Relaxed structures: CuHgSI

One point defect at a time was put into CuHgSI: Cu-on-S antisite; S interstitial. The perfect cell has 32 atoms. Its lattice was held, and the atoms relaxed.

A neutral Cu-on-S antisite in CuHgSI (Pna21), 32-atom cell, spin-polarized, relaxed in r2SCAN:
32
Lattice="-7.1324 0 -7.0195 7.1324 0 -7.0195 0 -8.4786 -7.0195" pbc="T T T"
I 0.557 -7.615 -18.284
Hg 3.476 -8.198 -16.737
Hg -3.823 -8.065 -16.719
S -0.706 -5.337 -15.019
Cu 0.593 -7.111 -14.785
S 2.799 -7.193 -14.646
S -4.383 -7.1 -14.569
Cu -2.884 -5.449 -14.626
Cu 4.19 -5.632 -13.867
Hg -0.044 -4.161 -13.081
I 0.556 -7.856 -11.375
I 4.041 -5.45 -11.21
I -2.956 -5.435 -11.244
S 4.225 -1.544 -11.15
S 0.579 -3.079 -11.055
S -3.1 -1.496 -11.062
Cu 2.798 -3.201 -10.59
Cu -0.777 -1.314 -10.589
Cu -3.919 -3.388 -10.076
Hg -6.668 -3.602 -9.694
Hg -0.284 -4.506 -9.33
I -0.746 -0.864 -7.962
I 2.867 -3.233 -7.862
I 6.459 -0.971 -7.657
I -4.065 -3.277 -7.525
S -0.751 -5.471 -7.231
Cu 0.576 -7.232 -6.881
Hg 3.726 -0.615 -6.357
Hg -3.437 -0.331 -6.151
Hg 0.115 -3.417 -5.848
Cu 1.682 -1.875 -4.315
Cu -0.696 -1.639 -4.097

A neutral Cu-on-S antisite in CuHgSI (Pna21), 32-atom cell, spin-polarized, relaxed in PBEsol (doubtful):
32
Lattice="-7.072 0 -6.9184 7.072 0 -6.9184 0 -8.3224 -6.9184" pbc="T T T"
I 0.47 -7.462 -18.093
Hg 3.16 -7.884 -16.675
S -0.709 -5.344 -14.748
S 2.749 -7.082 -14.412
S -4.297 -7.024 -14.375
Cu 0.554 -7.032 -14.044
Cu -2.83 -5.363 -14.03
Cu 4.159 -5.568 -13.665
Hg 0.034 -4.058 -12.929
I 0.536 -7.656 -11.362
I -2.897 -5.335 -11.22
I 4.072 -5.276 -11.057
S -3.082 -1.44 -10.99
S 0.602 -2.965 -10.909
S 4.181 -1.467 -10.938
Cu 2.782 -3.104 -10.37
Cu -0.844 -1.291 -10.439
Cu -3.868 -3.319 -10.026
Hg 3.288 -7.769 -9.71
Hg -6.507 -3.759 -9.612
Hg -0.287 -4.374 -9.193
I 6.494 -0.96 -7.814
I -0.698 -0.91 -7.85
I 2.796 -3.26 -7.706
I -4.003 -3.254 -7.478
S -0.737 -5.34 -7.103
Cu 0.624 -7.07 -6.852
Hg 3.773 -0.758 -6.485
Hg -3.302 -0.513 -6.209
Hg -0.07 -3.222 -5.645
Cu 1.637 -1.763 -4.201
Cu -0.707 -1.537 -3.611

A neutral S interstitial in CuHgSI (Pna21), 32-atom cell, relaxed in r2SCAN:
33
Lattice="-7.1324 0 -7.0195 7.1324 0 -7.0195 0 -8.4786 -7.0195" pbc="T T T"
I 0.602 -7.509 -18.392
Hg 3.66 -8.08 -16.972
Hg -3.737 -7.988 -16.787
Hg -0.043 -4.884 -16.705
S 2.962 -6.333 -15.539
S -4.412 -7.118 -14.625
S -0.962 -5.69 -14.601
Cu -3.148 -5.351 -14.088
S 2.259 -7.316 -13.852
Cu 0.045 -7.497 -13.784
Hg 0.11 -4.088 -13.175
I 4.252 -5.295 -11.414
I -2.913 -5.051 -11.444
S 0.85 -2.926 -11.206
I 0.389 -7.516 -11.087
S -2.714 -1.289 -11.021
Cu 3.037 -3.12 -10.692
Cu -0.527 -1.274 -10.551
Cu -4.084 -2.918 -10.38
Hg -0.042 -4.505 -9.64
I 2.949 -3.132 -7.956
I -0.664 -1.26 -7.828
I 6.422 -1.048 -7.751
I -4.276 -2.976 -7.704
S -0.641 -5.511 -7.565
Cu -2.777 -5.052 -7.253
Cu 0.558 -7.342 -7.004
Hg 3.826 -0.657 -6.314
Hg -3.288 -0.317 -6.265
Hg 0.324 -3.916 -6.046
S -2.693 -1.46 -4.194
S 0.878 -2.993 -3.913
Cu -0.577 -1.391 -3.424

A neutral S interstitial in CuHgSI (Pna21), 32-atom cell, relaxed in PBEsol:
33
Lattice="-7.072 0 -6.9184 7.072 0 -6.9184 0 -8.3224 -6.9184" pbc="T T T"
I 0.635 -7.406 -18.127
Hg 3.6 -7.9 -16.731
Hg -0.051 -4.939 -16.555
S 2.891 -6.16 -15.302
S -4.37 -6.97 -14.392
S -0.968 -5.574 -14.383
Cu -3.115 -5.224 -13.843
S 2.207 -7.143 -13.591
Cu 0.008 -7.369 -13.549
Hg 0.183 -3.907 -13.107
I 4.234 -5.195 -11.259
I -2.867 -4.958 -11.236
S 0.845 -2.88 -11.035
I 0.391 -7.406 -10.906
S -2.703 -1.242 -10.861
Cu 3.003 -3.062 -10.52
Cu -0.54 -1.263 -10.391
Cu -4.045 -2.857 -10.193
Hg 3.329 -7.728 -9.695
Hg -0.132 -4.547 -9.613
I 2.899 -3.069 -7.843
I -0.648 -1.261 -7.726
I -4.222 -2.896 -7.572
I 6.378 -1.05 -7.609
S -0.644 -5.419 -7.448
Cu -2.758 -4.975 -7.094
Cu 0.562 -7.209 -6.896
Hg 3.763 -0.679 -6.268
Hg -3.162 -0.323 -6.213
Hg 0.369 -3.758 -6.027
S -2.649 -1.438 -4.102
S 0.884 -2.962 -3.832
Cu -0.573 -1.404 -3.301
